Tetragonal Co5CuGa4 from first principles

The starting structure is a calculated one from the Alexandria database (agm003642697).

PBEsol: plane-wave DFT, gave the structure
HSE06: hybrid DFT, at the PBEsol geometry
MACE-MPA-0: machine-learned potential, relaxed for itself
HSE12s: hybrid DFT, at the PBEsol geometry

Computing times, on virtual CPUs of a shared AMD EPYC server
Method | k-points | One run
PBEsol | 12×12×3 | 88 s on 1 CPU
HSE06 | 11×11×3 | 54 s on 16 CPUs
HSE12s | 11×11×3 | 47 s on 16 CPUs
MACE-MPA-0 | n/a | under 1 s on 1 CPU
PBEsol+DMFT (w2dynamics) | 12×12×2 | not given
One run is the wall time to compute the 10-atom cell from scratch, at fixed geometry with those k-points, plus any analysis of its bands, orbitals and charges, which differs between methods. DMFT's k-points and times are for primitive cells, which can have fewer atoms, and one run covers its bands and all the iterations of its loop.

HSE06 tends to make a metal's bands too wide and its moments too large, so a GGA is often nearer to measurement. HSE12s tends to make a metal's bands too wide and its moments too large, so a GGA is often nearer to measurement. HSE12s is a refit of the screened hybrid HSE06, with more exact exchange of half the range. The density of states is a broadened average over interpolated bands, and can be 20% or more from the value at the Fermi level itself. The spins were started parallel, and another order may lie lower. A review of the runs doubts the spin moment per atom, density of states and formation energy from HSE06 and HSE12s, as the run may have ended in a false, metastable or unconverged electronic or spin state.

The crystal is tetragonal, P4/mmm (No. 123), with a = 2.841 Å, c = 14.014 Å. Its sites are Co 1a (0, 0, 0), 2g (0, 0, 0.2010), 2g (0, 0, 0.4011); Cu 1d (1/2, 1/2, 1/2); Ga 2h (1/2, 1/2, 0.1017), 2h (1/2, 1/2, 0.3060).

Formation energy (eV/atom): PBEsol gives −0.213, MACE-MPA-0 gives −0.186
Spin moment per atom (μB): PBEsol gives 0.06, HSE06 gives 0.59, HSE12s gives 0.84
Volume per atom (Å³): PBEsol gives 11.31, MACE-MPA-0 gives 11.88
Bulk modulus (GPa): PBEsol gives 201, MACE-MPA-0 gives 179
Density of states at E_F (states/eV per atom): PBEsol gives 0.71, HSE06 gives 0.31, HSE12s gives 0.32
Shear modulus (GPa): PBEsol gives 89, MACE-MPA-0 gives 74
Debye temperature from elasticity (K): PBEsol gives 456, MACE-MPA-0 gives 422
Highest phonon at Γ (cm⁻¹): PBEsol gives 276, MACE-MPA-0 gives 229

It has no band gap in PBEsol, and the states at the Fermi level are mainly Co d. It has none in HSE06 or HSE12s either. r2SCAN in a DFT program has no result, as its electronic state failed the program's own checks. Dynamical mean-field theory (PBEsol+DMFT in w2dynamics; U = 7.3 eV and J = 0.88 eV on Co d) describes the paramagnet at 600 K. Such results depend on U and J. The paramagnet is a Fermi liquid. It has a mass enhancement of 1.6 and no large unscreened d moment.

At 0 K, PBEsol finds no imaginary vibration at the zone centre.